Monoclinic CrMoCN from first principles

This crystal was modelled from CrTiCN (R3m; itself made from TiN by substitution) by replacing Ti by Mo.

How was it computed?
PBEsol: plane-wave DFT (VASP), gave the structure
MACE-MPA-0: machine-learned potential, relaxed for itself

Computing times, on virtual CPUs of a shared server
Method | k-points | One run
PBEsol (VASP) | 12×8×8 | 2.4 min on 4 CPUs
MACE-MPA-0 | n/a | under 1 s on 1 CPU
One run is the wall time to compute the 8-atom cell from scratch, at fixed geometry with those k-points, plus any analysis of its bands, orbitals and charges, which differs between methods.

The properties listed below are for a state with no moment on Cr. The formation energy's elemental references include diamond-cubic C. The density of states is a broadened average over interpolated bands, and can be 20% or more from the value at the Fermi level itself.

Where are the atoms?
The crystal is monoclinic, Cm (No. 8), with a = 5.481 Å, b = 2.841 Å, c = 5.411 Å, β = 116.1°. Its sites are C 2a (0.219, 0, 0.716); N 2a (0.807, 0, 0.239); Mo 2a (0.019, 0, 0.996); Cr 2a (0.455, 0, 0.550).

What is known of its stability?
At 0 K, MACE-MPA-0 finds a vibration that is very soft or unstable.

What does the calculation predict?
Method | Formation energy (eV/atom) | Volume per atom (Å³) | Bulk modulus (GPa) | Density of states within 0.4 eV of E_F (states/eV per atom)
PBEsol | −0.221 | 9.46 | n/a | 0.67
MACE-MPA-0 | −0.203 | 9.38 | 232 | n/a

It has no band gap in PBEsol, and the states at the Fermi level are mainly Cr d and Mo d.